Relaxed structures from a DFT study of B on O's site in La2O3 (P-3m1)

They can include metastable forms and reference structures, such as a clean host or a free molecule. Learned potentials proposed many of the starting structures, and made any amorphous part.

A periodic cell (BLa24O35, charge +2, net moment 1 μB), relaxed in HSE06:
60
Lattice="7.8705 0 -6.1266 -3.9353 6.8161 -6.1266 3.9353 6.8161 6.1266" pbc="T T T"
B 4.052 6.871 -12.041
O 5.956 5.755 -8.382
O 4.062 9.104 -8.399
O 1.961 5.713 -8.266
La 2.068 7.982 -7.672
La 3.941 4.594 -7.618
La 5.893 7.936 -7.393
O 2.015 3.451 -6.127
O 3.974 6.865 -6.131
O 7.816 6.932 -6.12
O 5.908 10.155 -6.105
O 5.933 3.546 -6.015
O 0.09 6.844 -6.043
O 1.987 10.135 -6.015
O -2.815 7.439 -5.268
La 0.127 9.1 -4.745
La 3.964 2.341 -4.615
La 7.707 2.571 -4.63
La -1.88 5.328 -4.608
La 1.971 5.692 -4.598
La 5.876 5.748 -4.51
La 3.914 9.103 -4.515
La 7.848 9.079 -4.533
La 5.831 12.477 -4.537
O 5.916 1.17 -3.962
O 0.097 4.419 -3.913
O 3.933 4.588 -3.906
O 7.875 4.721 -3.876
O 1.982 7.959 -3.908
O 5.876 7.985 -3.855
O 7.85 11.35 -3.885
O 3.925 11.361 -3.87
O -0.176 8.957 -2.375
O 0.039 2.207 -2.081
O 4.019 2.33 -2.147
O 1.952 5.706 -2.122
O 5.904 5.693 -2.064
O 9.918 5.666 -2.143
O 3.893 9.103 -2.067
O 7.868 9.119 -2.083
O 1.944 12.516 -2.087
La 2.12 1.189 -1.571
La -0.011 11.223 -1.583
La 0.024 4.546 -1.508
La 3.93 4.606 -1.486
La 7.927 4.588 -1.469
La 9.786 7.938 -1.531
La 1.889 7.957 -1.504
La 3.965 11.372 -1.465
La 5.887 7.988 -1.437
O 7.927 6.733 0.012
O 1.977 3.488 0.08
O 3.939 6.819 0.1
O 1.882 10.167 0.065
La 2.033 5.691 1.531
La 5.924 5.679 1.544
La 3.973 8.974 1.555
O 3.995 4.507 2.15
O 1.965 7.957 2.215
O 5.988 7.957 2.162

A periodic cell (BLa24O35, charge +1, net moment 2 μB), relaxed in HSE06:
60
Lattice="7.8705 0 -6.1266 -3.9353 6.8161 -6.1266 3.9353 6.8161 6.1266" pbc="T T T"
O 5.934 5.77 -8.36
O 4.048 9.086 -8.371
O 1.994 5.706 -8.251
La 3.951 4.562 -7.591
La 2.016 7.983 -7.64
La 5.886 7.95 -7.375
O 2.019 3.437 -6.122
O 0.178 6.848 -6.076
O 3.981 6.865 -6.087
O 7.824 6.925 -6.111
O 5.914 10.134 -6.095
O 5.941 3.526 -6.015
B -3.762 6.902 -5.976
O 1.972 10.124 -6.016
O -2.669 7.534 -5.309
La 0.088 9.094 -4.742
La 3.932 2.327 -4.587
La 7.703 2.499 -4.606
La -1.941 5.386 -4.591
La 1.965 5.713 -4.61
La 5.882 5.72 -4.502
La 3.921 9.094 -4.51
La 7.855 9.064 -4.513
La 5.886 12.503 -4.528
O 0.068 4.472 -3.958
O 5.863 1.184 -3.907
O 3.928 4.582 -3.909
O 7.872 4.683 -3.868
O 1.966 7.983 -3.903
O 3.956 11.337 -3.888
O 5.883 7.963 -3.84
O 7.852 11.302 -3.836
O -0.191 8.963 -2.374
O 0.027 2.292 -2.159
O 1.941 5.728 -2.155
O 2.014 12.474 -2.161
O 3.966 2.331 -2.127
O 5.904 5.672 -2.058
O 9.907 5.652 -2.141
O 3.902 9.095 -2.059
O 7.881 9.086 -2.059
La 2.029 1.145 -1.557
La 0.021 11.271 -1.577
La 0.022 4.562 -1.517
La 3.899 4.602 -1.483
La 7.932 4.575 -1.463
La 9.845 7.924 -1.522
La 1.885 7.97 -1.506
La 3.988 11.375 -1.477
La 5.896 7.963 -1.425
O 7.918 6.717 0.02
O 1.962 3.583 0.056
O 3.908 6.813 0.062
O 1.855 10.186 0.055
La 2.024 5.679 1.528
La 5.95 5.657 1.53
La 3.959 9.013 1.532
O 3.996 4.507 2.145
O 5.946 7.941 2.128
O 1.976 7.952 2.212

A periodic cell (BLa24O35, net moment 3 μB), relaxed in HSE06:
60
Lattice="7.8705 0 -6.1266 -3.9353 6.8161 -6.1266 3.9353 6.8161 6.1266" pbc="T T T"
O 1.936 5.673 -8.251
O 5.929 5.649 -8.246
O 3.953 9.119 -8.249
La 3.92 4.554 -7.623
La 5.909 7.931 -7.622
La 1.991 7.96 -7.62
O 5.896 3.393 -6.103
B -3.931 6.811 -6.123
O 0.002 6.825 -6.106
O 3.936 6.812 -6.133
O 1.974 10.215 -6.126
O 5.928 10.21 -6.114
La 3.987 2.273 -4.629
La 1.985 5.662 -4.609
La 5.911 5.694 -4.608
La -0.011 9.042 -4.631
La 3.919 9.076 -4.611
La 7.847 9.119 -4.63
La 7.879 2.331 -4.535
La -1.91 5.642 -4.533
La 5.851 12.466 -4.535
O 3.954 4.546 -3.962
O 1.97 7.932 -3.962
O 5.895 7.956 -3.963
O 5.923 1.129 -3.908
O 0.043 4.52 -3.935
O 7.874 4.585 -3.938
O -1.973 7.936 -3.91
O 3.902 11.332 -3.945
O 7.869 11.372 -3.91
O 0.009 2.253 -2.212
O 3.976 2.291 -2.182
O 1.985 5.668 -2.16
O 5.908 5.691 -2.158
O 9.854 5.689 -2.212
O 0.008 9.041 -2.186
O 3.925 9.077 -2.165
O 7.834 9.107 -2.181
O 1.958 12.496 -2.217
La 2.026 1.159 -1.588
La 9.789 7.984 -1.588
La 0.002 11.294 -1.589
La 0.033 4.504 -1.491
La 3.956 4.546 -1.513
La 7.893 4.582 -1.493
La 1.969 7.93 -1.513
La 5.891 7.962 -1.514
La 3.896 11.348 -1.494
O 1.955 3.409 -0.018
O 0.008 6.814 0.003
O 3.938 6.818 0.009
O 7.88 6.801 -0.012
O 1.987 10.231 -0.016
O 5.896 10.225 -0.002
La 1.971 5.699 1.499
La 5.89 5.668 1.498
La 3.957 9.075 1.499
O 3.927 4.507 2.124
O 1.949 7.977 2.127
O 5.944 7.955 2.126

A periodic cell (BLa24O35, charge -1, net moment 2 μB), relaxed in HSE06:
60
Lattice="7.8705 0 -6.1266 -3.9353 6.8161 -6.1266 3.9353 6.8161 6.1266" pbc="T T T"
O 1.961 5.683 -8.252
O 5.921 5.666 -8.234
O 3.945 9.11 -8.223
La 3.93 4.537 -7.611
La 5.917 7.944 -7.626
La 1.961 7.967 -7.609
O 1.968 3.409 -6.129
O 5.869 3.426 -6.099
B -3.931 6.816 -6.128
O 0.016 6.832 -6.11
O 3.939 6.809 -6.099
O 1.973 10.221 -6.128
O 5.941 10.193 -6.114
La 3.956 2.268 -4.599
La -1.95 5.659 -4.56
La 1.979 5.679 -4.615
La 5.898 5.683 -4.611
La -0.011 9.055 -4.621
La 3.941 9.083 -4.625
La 7.855 9.109 -4.615
La 5.93 12.501 -4.571
La 7.85 2.3 -4.548
O 0.043 4.541 -3.957
O 1.979 7.949 -3.969
O 5.902 7.947 -3.96
O 3.952 11.339 -3.979
O 5.877 1.156 -3.855
O 3.937 4.541 -3.948
O 7.859 4.59 -3.941
O -1.963 7.96 -3.903
O 7.887 11.332 -3.861
O -0.008 2.299 -2.266
O 2.003 12.476 -2.274
O 3.928 2.291 -2.15
O 1.978 5.684 -2.169
O 5.899 5.681 -2.158
O 9.843 5.671 -2.225
O 0.02 9.041 -2.187
O 3.941 9.089 -2.182
O 7.835 9.091 -2.169
La 1.949 1.131 -1.558
La 9.829 7.972 -1.568
La 0.03 11.332 -1.58
La 0.024 4.522 -1.512
La 3.936 4.546 -1.504
La 7.89 4.576 -1.507
La 1.98 7.947 -1.516
La 5.899 7.952 -1.514
La 3.925 11.361 -1.528
O 1.938 3.437 -0.018
O 0.006 6.816 -0.001
O 3.938 6.823 -0.03
O 7.864 6.802 -0.014
O 2.011 10.203 -0.027
La 1.961 5.688 1.498
La 5.92 5.664 1.482
La 3.949 9.095 1.483
O 3.935 4.522 2.093
O 5.918 7.948 2.123
O 1.958 7.965 2.108

A periodic cell (BLa24O35, charge -2, net moment 1 μB), relaxed in HSE06:
60
Lattice="7.8705 0 -6.1266 -3.9353 6.8161 -6.1266 3.9353 6.8161 6.1266" pbc="T T T"
O 1.967 5.678 -8.212
O 5.911 5.676 -8.209
O 3.941 9.093 -8.211
La 3.934 4.518 -7.606
La 1.952 7.967 -7.606
La 5.931 7.96 -7.606
O 1.971 3.407 -6.128
O 5.851 3.417 -6.1
B -3.931 6.815 -6.127
O 3.938 6.815 -6.057
O 0.044 6.859 -6.1
O 1.973 10.223 -6.127
O 5.924 10.174 -6.099
La 3.959 2.268 -4.598
La 7.86 2.251 -4.578
La -1.971 5.7 -4.577
La 1.973 5.697 -4.623
La 5.892 5.671 -4.624
La -0.006 9.073 -4.597
La 3.952 9.079 -4.623
La 7.866 9.104 -4.598
La 5.931 12.489 -4.579
O 3.925 4.543 -3.953
O 0.045 4.559 -3.967
O 7.843 4.568 -3.97
O 5.913 7.937 -3.954
O 1.979 7.964 -3.951
O 3.932 11.318 -3.966
O 5.864 1.142 -3.844
O -1.932 7.984 -3.843
O 7.891 11.316 -3.842
O -0.011 2.315 -2.285
O 9.811 5.647 -2.285
O 2.015 12.489 -2.284
O 3.947 2.313 -2.161
O 1.966 5.694 -2.175
O 5.899 5.667 -2.177
O 0.036 9.063 -2.158
O 3.954 9.088 -2.176
O 7.834 9.073 -2.161
La 9.85 7.931 -1.551
La 0.019 11.38 -1.55
La 1.948 1.142 -1.549
La 0.013 4.527 -1.53
La 3.926 4.552 -1.505
La 7.885 4.558 -1.531
La 5.905 7.935 -1.505
La 1.987 7.96 -1.504
La 3.921 11.363 -1.53
O 3.939 6.817 -0.072
O 1.955 3.457 -0.03
O 0.005 6.816 -0.001
O 7.836 6.773 -0.027
O 2.028 10.213 -0.028
La 1.948 5.671 1.478
La 5.927 5.664 1.478
La 3.944 9.113 1.477
O 3.938 4.538 2.082
O 1.968 7.955 2.082
O 5.912 7.953 2.084

A periodic cell (BLa24O35, charge -3), relaxed in HSE06:
60
Lattice="7.8705 0 -6.1266 -3.9353 6.8161 -6.1266 3.9353 6.8161 6.1266" pbc="T T T"
O 1.982 5.679 -8.201
O 5.903 5.688 -8.199
O 3.935 9.081 -8.203
La 3.941 4.502 -7.605
La 1.936 7.97 -7.606
La 5.941 7.973 -7.606
O 1.969 3.407 -6.128
O 5.831 3.43 -6.098
B -3.931 6.815 -6.127
O 0.066 6.872 -6.098
O 5.922 10.149 -6.098
O 1.974 10.222 -6.127
O 3.939 6.815 -6.038
La 7.855 2.206 -4.585
La 3.946 2.271 -4.59
La -2.009 5.727 -4.584
La 1.966 5.709 -4.626
La 5.885 5.658 -4.627
La 0.004 9.083 -4.587
La 3.967 9.077 -4.626
La 7.87 9.091 -4.589
La 5.972 12.508 -4.585
O 3.911 4.548 -3.953
O 0.058 4.569 -3.968
O 7.828 4.575 -3.971
O 5.917 7.923 -3.953
O 3.933 11.3 -3.967
O 1.99 7.973 -3.949
O 5.825 1.151 -3.832
O -1.904 8.011 -3.832
O 7.901 11.278 -3.83
O -0.021 2.352 -2.297
O 9.784 5.62 -2.296
O 2.053 12.481 -2.297
O 3.946 2.33 -2.161
O 1.963 5.707 -2.176
O 5.889 5.658 -2.178
O 0.051 9.057 -2.157
O 3.967 9.083 -2.177
O 7.821 9.062 -2.159
La 1.907 1.123 -1.543
La 0.01 4.54 -1.539
La 7.876 4.548 -1.541
La 3.912 4.553 -1.502
La 5.912 7.923 -1.502
La 9.888 7.904 -1.544
La 1.994 7.972 -1.5
La 0.023 11.425 -1.544
La 3.933 11.359 -1.539
O 3.938 6.817 -0.091
O 1.956 3.483 -0.032
O 0.005 6.816 -0.001
O 7.813 6.762 -0.028
O 2.048 10.199 -0.03
La 1.938 5.659 1.478
La 5.944 5.661 1.478
La 3.938 9.129 1.477
O 3.944 4.551 2.073
O 1.975 7.944 2.072
O 5.897 7.952 2.073

A periodic cell (BLa24O35, net moment 1 μB), relaxed in HSE06:
60
Lattice="7.8705 0 -6.1266 -3.9353 6.8161 -6.1266 3.9353 6.8161 6.1266" pbc="T T T"
O 2.019 5.71 -8.264
O 5.931 5.781 -8.336
O 4.041 9.082 -8.319
La 3.966 4.547 -7.584
La 1.988 7.986 -7.619
La 5.883 7.944 -7.374
O 2.014 3.438 -6.133
O 0.207 6.815 -6.111
O 3.985 6.847 -6.055
O 7.836 6.911 -6.108
O 5.945 10.123 -6.092
O 5.933 3.529 -6.049
O 1.966 10.131 -6.027
B -3.739 6.954 -5.918
O -2.566 7.593 -5.19
La 0.044 9.078 -4.733
La 3.91 2.301 -4.557
La 7.709 2.452 -4.597
La -1.962 5.423 -4.605
La 1.971 5.708 -4.616
La 5.953 12.537 -4.554
La 5.883 5.7 -4.499
La 3.924 9.096 -4.521
La 7.856 9.06 -4.511
O 0.078 4.483 -3.978
O 3.932 4.561 -3.899
O 1.955 7.993 -3.922
O 3.984 11.342 -3.925
O 5.824 1.208 -3.849
O 7.874 4.692 -3.849
O 5.881 7.947 -3.847
O 7.866 11.274 -3.81
O -0.202 8.946 -2.383
O 0.02 2.306 -2.222
O 1.944 5.738 -2.179
O 2.025 12.458 -2.215
O 3.913 2.32 -2.085
O 9.92 5.656 -2.114
O 3.908 9.103 -2.086
O 7.869 9.075 -2.058
O 5.901 5.668 -2.047
La 0.044 11.274 -1.562
La 1.963 1.118 -1.522
La 0.025 4.559 -1.531
La 3.883 4.597 -1.472
La 7.938 4.578 -1.463
La 9.865 7.943 -1.498
La 1.893 7.975 -1.513
La 4.009 11.393 -1.509
La 5.898 7.96 -1.431
O 1.93 3.627 0.024
O 7.91 6.742 0.023
O 3.88 6.821 0.023
O 1.843 10.153 0.015
La 5.959 5.643 1.521
La 2.012 5.684 1.537
La 3.947 9.03 1.517
O 3.984 4.496 2.12
O 5.921 7.927 2.119
O 1.975 7.948 2.199

A periodic cell (BLa24O35, charge +5), relaxed in DD-RSH-CAM:
60
Lattice="7.8705 0 -6.1266 -3.9353 6.8161 -6.1266 3.9353 6.8161 6.1266" pbc="T T T"
B 3.936 6.816 -11.391
O 2.018 5.689 -8.53
O 5.872 5.72 -8.529
O 3.917 9.04 -8.529
La 3.933 4.638 -7.483
La 2.05 7.908 -7.483
La 5.824 7.903 -7.485
O 2.23 3.488 -6.062
O 3.936 6.816 -6.129
O 7.672 7.004 -6.063
O 1.904 9.958 -6.062
O 5.891 3.615 -5.992
O 0.186 6.724 -5.991
O 5.73 10.11 -5.993
O 6.7 0.698 -5.263
O -2.746 7.48 -5.263
O 7.851 12.269 -5.259
La 7.9 2.72 -4.776
La -1.593 5.432 -4.777
La 5.5 12.296 -4.777
La 3.847 2.372 -4.618
La 7.829 8.961 -4.617
La 0.131 9.117 -4.617
La 5.88 5.738 -4.45
La 2.032 5.672 -4.45
La 3.897 9.04 -4.45
O 0.18 4.384 -3.84
O 3.955 4.561 -3.8
O 7.92 4.779 -3.839
O 1.973 7.928 -3.8
O 5.879 7.96 -3.801
O 3.707 11.286 -3.839
O 4.126 2.168 -2.258
O -0.185 8.976 -2.257
O 7.866 9.306 -2.258
O 1.965 5.676 -1.983
O 5.908 5.682 -1.984
O 3.931 9.094 -1.984
O -0.027 2.207 -1.903
O 9.909 5.689 -1.903
O 1.925 12.553 -1.903
La 2.094 1.216 -1.496
La 7.858 4.487 -1.533
La -0.043 4.583 -1.533
La 9.708 8.022 -1.497
La 0.006 11.212 -1.496
La 3.992 11.38 -1.533
La 3.97 4.51 -1.441
La 1.92 7.94 -1.441
La 5.916 8.002 -1.441
O 2.036 3.437 0.2
O 3.935 6.816 0.222
O 7.811 6.861 0.198
O 1.96 10.151 0.199
La 2.098 5.696 1.61
La 5.824 5.787 1.61
La 3.885 8.966 1.611
O 3.995 4.515 2.26
O 1.913 7.915 2.259
O 5.9 8.018 2.26

A periodic cell (BLa24O35, charge +4, net moment 1 μB), relaxed in DD-RSH-CAM:
60
Lattice="7.8705 0 -6.1266 -3.9353 6.8161 -6.1266 3.9353 6.8161 6.1266" pbc="T T T"
B 3.808 6.742 -11.508
O 1.972 5.682 -8.493
O 3.894 9.032 -8.451
O 5.855 5.686 -8.431
La 3.893 4.656 -7.475
La 5.863 7.924 -7.545
La 2.029 7.909 -7.42
O 3.913 6.793 -6.107
O 1.882 9.988 -6.099
O 2.228 3.486 -6.044
O 5.897 3.572 -6.01
O 0.172 6.747 -5.987
O 7.741 6.949 -6.02
O 5.671 10.131 -5.957
O -2.918 7.369 -5.683
O 6.612 0.671 -5.237
O 7.775 12.211 -5.169
La 8.02 2.597 -4.662
La -1.615 5.586 -4.658
La 5.431 12.277 -4.713
La 3.905 2.37 -4.65
La 7.818 8.974 -4.645
La 5.916 5.706 -4.481
La 3.911 9.01 -4.451
La 0.128 9.126 -4.49
La 2.045 5.659 -4.433
O 0.163 4.452 -3.813
O 3.979 4.55 -3.816
O 7.94 4.715 -3.839
O 1.978 7.913 -3.771
O 5.913 7.946 -3.824
O 3.653 11.233 -3.815
O 4.175 2.166 -2.318
O 7.861 9.309 -2.275
O -0.031 9.062 -2.05
O -0.027 2.236 -2.021
O 1.992 5.651 -1.975
O 5.921 5.677 -2.019
O 3.97 9.07 -1.981
O 1.937 12.59 -2.023
O 9.909 5.737 -1.909
La 2.114 1.25 -1.57
La 7.861 4.497 -1.508
La -0.024 4.562 -1.478
La 9.736 8.073 -1.523
La 0.05 11.29 -1.466
La 3.928 11.368 -1.486
La 4.003 4.484 -1.443
La 1.988 7.908 -1.401
La 5.939 7.979 -1.45
O 2.034 3.406 0.157
O 3.931 6.805 0.201
O 7.758 6.808 0.18
O 2.088 10.292 0.177
La 2.073 5.723 1.613
La 5.797 5.793 1.607
La 3.902 9.048 1.593
O 1.91 7.963 2.212
O 5.921 8.052 2.194
O 3.952 4.527 2.283

A periodic cell (BLa24O35, charge +3), relaxed in DD-RSH-CAM:
60
Lattice="7.8705 0 -6.1266 -3.9353 6.8161 -6.1266 3.9353 6.8161 6.1266" pbc="T T T"
O 1.955 5.789 -8.445
O 3.871 9.128 -8.381
O 5.928 5.737 -8.279
La 3.928 4.641 -7.685
La 5.878 7.991 -7.681
La 2.059 7.939 -7.414
B 7.771 0.33 -6.17
O 0.054 6.742 -6.192
O 3.909 6.839 -6.189
O 5.746 3.561 -6.131
O 1.926 3.457 -6.021
O 5.896 10.152 -6.046
O 6.725 0.649 -5.303
La 3.768 2.382 -4.721
La 5.881 12.197 -4.673
La 8.104 2.569 -4.629
La 5.819 5.671 -4.602
La 3.909 9.042 -4.584
La 0.024 9.146 -4.57
La 7.837 9.077 -4.618
La -1.896 5.602 -4.53
La 1.891 5.615 -4.521
O 1.936 7.91 -3.977
O 5.879 7.911 -3.98
O -1.96 7.97 -4.021
O 3.864 11.32 -4.022
O 7.923 11.337 -3.982
O 3.86 4.554 -3.931
O 7.898 4.728 -3.921
O -0.006 4.353 -3.717
O 4.181 2.18 -2.388
O 5.844 5.64 -2.158
O -0.011 9.099 -2.175
O 3.909 9.091 -2.174
O 7.686 9.18 -2.198
O 2.025 12.492 -2.235
O 1.955 5.671 -2.136
O 9.838 5.73 -1.993
La 5.818 7.906 -1.579
La 0.069 11.34 -1.557
La 3.957 11.368 -1.594
La 2.307 1.017 -1.542
La 3.93 4.475 -1.523
La 7.813 4.567 -1.523
La 1.936 7.933 -1.55
La 9.492 8.011 -1.452
La -0.001 4.708 -1.368
O 0.093 1.418 -0.896
O 0.054 6.802 -0.09
O 5.823 3.344 -0.023
O 7.7 6.96 -0.038
O 2.064 10.249 -0.004
O 2.04 3.52 0.064
O 3.895 6.869 0.067
La 3.892 9.094 1.291
La 5.875 5.748 1.506
La 2.05 5.817 1.609
O 3.941 4.592 2.209
O 5.817 8.057 2.247
O 2 8.081 2.298

A periodic cell (BLa24O35, charge +2, net moment 1 μB), relaxed in DD-RSH-CAM:
60
Lattice="7.8705 0 -6.1266 -3.9353 6.8161 -6.1266 3.9353 6.8161 6.1266" pbc="T T T"
B 4.051 6.871 -12.042
O 5.956 5.753 -8.382
O 4.061 9.104 -8.4
O 1.961 5.712 -8.265
La 2.068 7.981 -7.676
La 3.94 4.592 -7.621
La 5.894 7.935 -7.396
O 2.016 3.45 -6.126
O 3.977 6.866 -6.132
O 7.814 6.936 -6.121
O 5.908 10.152 -6.107
O 5.936 3.544 -6.011
O 0.091 6.846 -6.041
O 1.989 10.134 -6.013
O -2.818 7.438 -5.27
La 0.137 9.104 -4.744
La 3.963 2.341 -4.607
La 7.704 2.57 -4.627
La -1.883 5.329 -4.604
La 1.971 5.692 -4.593
La 5.877 5.747 -4.505
La 3.917 9.102 -4.51
La 7.847 9.08 -4.531
La 5.826 12.476 -4.529
O 5.913 1.17 -3.957
O 0.093 4.421 -3.914
O 3.933 4.589 -3.905
O 7.874 4.719 -3.876
O 1.987 7.958 -3.906
O 5.877 7.984 -3.854
O 7.849 11.348 -3.882
O 3.924 11.359 -3.867
O -0.172 8.958 -2.377
O 0.039 2.207 -2.085
O 4.016 2.33 -2.145
O 1.952 5.706 -2.124
O 5.904 5.693 -2.067
O 9.917 5.665 -2.148
O 3.894 9.104 -2.069
O 7.867 9.118 -2.087
O 1.946 12.517 -2.089
La 2.12 1.189 -1.571
La -0.012 11.223 -1.592
La 0.024 4.545 -1.514
La 3.93 4.607 -1.49
La 7.927 4.588 -1.474
La 9.783 7.937 -1.541
La 1.891 7.957 -1.507
La 3.965 11.372 -1.468
La 5.886 7.989 -1.443
O 7.928 6.73 0.011
O 1.977 3.489 0.081
O 3.94 6.819 0.101
O 1.881 10.171 0.067
La 2.033 5.689 1.533
La 5.926 5.683 1.55
La 3.974 8.974 1.56
O 3.997 4.51 2.15
O 1.964 7.957 2.213
O 5.988 7.958 2.166

A periodic cell (BLa24O35, charge +1, net moment 2 μB), relaxed in DD-RSH-CAM:
60
Lattice="7.8705 0 -6.1266 -3.9353 6.8161 -6.1266 3.9353 6.8161 6.1266" pbc="T T T"
O 5.934 5.768 -8.36
O 4.048 9.085 -8.372
O 1.994 5.705 -8.249
La 3.95 4.56 -7.593
La 2.016 7.983 -7.643
La 5.888 7.95 -7.376
O 2.021 3.436 -6.122
O 0.182 6.851 -6.076
O 3.984 6.866 -6.087
O 7.821 6.928 -6.112
O 5.913 10.129 -6.096
O 5.944 3.524 -6.011
B -3.764 6.902 -5.978
O 1.973 10.122 -6.013
O -2.672 7.532 -5.311
La 0.098 9.098 -4.74
La 3.931 2.328 -4.579
La 7.701 2.497 -4.603
La -1.945 5.386 -4.586
La 1.964 5.713 -4.606
La 5.882 5.719 -4.498
La 3.924 9.093 -4.505
La 7.854 9.065 -4.511
La 5.883 12.502 -4.518
O 0.065 4.474 -3.958
O 5.86 1.184 -3.901
O 3.928 4.583 -3.907
O 7.87 4.681 -3.869
O 1.97 7.982 -3.901
O 3.954 11.335 -3.885
O 5.885 7.962 -3.839
O 7.851 11.3 -3.832
O -0.188 8.964 -2.376
O 0.028 2.292 -2.164
O 1.94 5.728 -2.157
O 2.016 12.476 -2.164
O 3.965 2.333 -2.124
O 5.904 5.672 -2.061
O 9.904 5.651 -2.147
O 3.902 9.096 -2.06
O 7.88 9.085 -2.062
La 2.029 1.146 -1.558
La 0.02 11.271 -1.585
La 0.022 4.561 -1.524
La 3.899 4.604 -1.488
La 7.933 4.575 -1.469
La 9.842 7.923 -1.532
La 1.886 7.969 -1.509
La 3.988 11.375 -1.481
La 5.896 7.963 -1.429
O 7.918 6.713 0.019
O 1.962 3.586 0.056
O 3.908 6.814 0.062
O 1.852 10.19 0.056
La 2.024 5.677 1.53
La 5.952 5.66 1.535
La 3.96 9.014 1.537
O 3.998 4.511 2.145
O 5.946 7.942 2.132
O 1.975 7.952 2.209

A periodic cell (BLa24O35, net moment 3 μB), relaxed in DD-RSH-CAM:
60
Lattice="7.8705 0 -6.1266 -3.9353 6.8161 -6.1266 3.9353 6.8161 6.1266" pbc="T T T"
O 5.93 5.648 -8.244
O 1.935 5.671 -8.247
O 3.953 9.121 -8.246
La 3.921 4.55 -7.622
La 5.91 7.931 -7.621
La 1.989 7.96 -7.621
O 5.899 3.387 -6.105
B -3.93 6.813 -6.125
O -0.005 6.828 -6.106
O 3.937 6.812 -6.132
O 1.973 10.216 -6.125
O 5.93 10.216 -6.113
La 3.992 2.273 -4.626
La 1.986 5.663 -4.604
La 5.91 5.695 -4.603
La -0.014 9.038 -4.626
La 3.919 9.076 -4.604
La 7.843 9.124 -4.626
La 7.879 2.332 -4.519
La -1.911 5.642 -4.517
La 5.852 12.465 -4.519
O 3.954 4.546 -3.961
O 1.97 7.931 -3.96
O 5.894 7.956 -3.96
O 5.921 1.129 -3.896
O 0.045 4.522 -3.933
O 7.871 4.586 -3.935
O -1.972 7.939 -3.896
O 3.903 11.33 -3.939
O 7.871 11.368 -3.896
O 0.008 2.256 -2.226
O 3.978 2.295 -2.188
O 1.986 5.667 -2.163
O 5.909 5.693 -2.161
O 9.851 5.687 -2.226
O 0.009 9.04 -2.188
O 3.924 9.078 -2.165
O 7.832 9.104 -2.185
O 1.959 12.497 -2.228
La 2.029 1.163 -1.606
La 9.789 7.983 -1.604
La 0.001 11.293 -1.606
La 0.036 4.501 -1.497
La 3.958 4.547 -1.52
La 7.894 4.586 -1.497
La 1.969 7.928 -1.519
La 5.89 7.963 -1.519
La 3.89 11.349 -1.496
O 1.952 3.405 -0.016
O 0.006 6.814 0.003
O 3.939 6.816 0.01
O 7.886 6.798 -0.012
O 1.983 10.237 -0.015
O 5.899 10.224 0
La 1.969 5.697 1.499
La 5.892 5.665 1.5
La 3.956 9.077 1.499
O 3.926 4.506 2.121
O 1.947 7.978 2.124
O 5.944 7.955 2.121

A periodic cell (BLa24O35, charge -1, net moment 2 μB), relaxed in DD-RSH-CAM:
60
Lattice="7.8705 0 -6.1266 -3.9353 6.8161 -6.1266 3.9353 6.8161 6.1266" pbc="T T T"
O 1.96 5.683 -8.247
O 5.921 5.665 -8.23
O 3.945 9.111 -8.219
La 3.929 4.538 -7.612
La 5.917 7.943 -7.629
La 1.962 7.968 -7.61
O 1.968 3.409 -6.129
O 5.868 3.428 -6.098
B -3.931 6.816 -6.128
O 0.017 6.832 -6.109
O 3.939 6.809 -6.097
O 1.973 10.221 -6.128
O 5.941 10.192 -6.113
La 3.958 2.269 -4.594
La 1.98 5.678 -4.609
La 5.898 5.685 -4.606
La -0.011 9.053 -4.615
La 3.94 9.082 -4.619
La 7.854 9.111 -4.609
La 5.922 12.497 -4.556
La 7.85 2.307 -4.536
La -1.944 5.655 -4.546
O 0.048 4.538 -3.955
O 1.979 7.948 -3.967
O 5.901 7.947 -3.958
O 3.947 11.335 -3.976
O 3.938 4.542 -3.947
O 7.859 4.596 -3.939
O -1.963 7.96 -3.898
O 7.886 11.332 -3.854
O 5.878 1.156 -3.848
O -0.008 2.299 -2.273
O 2.003 12.476 -2.28
O 3.933 2.295 -2.153
O 1.978 5.683 -2.171
O 5.899 5.683 -2.16
O 9.843 5.671 -2.23
O 0.02 9.036 -2.189
O 3.94 9.089 -2.183
O 7.829 9.094 -2.171
La 1.956 1.135 -1.573
La 9.823 7.977 -1.582
La 0.03 11.325 -1.592
La 0.026 4.52 -1.517
La 3.938 4.547 -1.51
La 7.89 4.577 -1.513
La 1.981 7.945 -1.521
La 5.898 7.953 -1.519
La 3.922 11.361 -1.533
O 1.939 3.438 -0.018
O 0.006 6.816 -0.001
O 3.938 6.823 -0.032
O 7.863 6.801 -0.015
O 2.012 10.201 -0.028
La 1.962 5.689 1.5
La 5.919 5.664 1.483
La 3.95 9.094 1.484
O 3.934 4.521 2.09
O 5.919 7.948 2.118
O 1.957 7.966 2.104
